Relaxed structures: AgNbO3

In AgNbO3, every Ag atom was replaced by Li or K. Each began in the structure of AgNbO3, and the atoms and the lattice relaxed within its symmetry.

KNbO3 (Pm-3m), held on the lattice of AgNbO3, relaxed in PBEsol (ABINIT):
{"group": "Pm-3m", "cell": {"a": 3.948}, "sites": [["K", "1b", 0.5, 0.5, 0.5], ["Nb", "1a", 0, 0, 0], ["O", "3d", 0, 0, 0.5]]}
